Relaxed structures: NbN

In NbN, every Nb atom was replaced by V or Ta. Each began in the structure of NbN, and the atoms and the lattice relaxed within its symmetry.

VN (P-6m2), held on the lattice of NbN, relaxed in PBEsol (Quantum ESPRESSO):
{"group": "P-6m2", "cell": {"a": 2.933, "c": 2.855}, "sites": [["N", "1a", 0, 0, 0], ["V", "1d", "1/3", "2/3", 0.5]]}
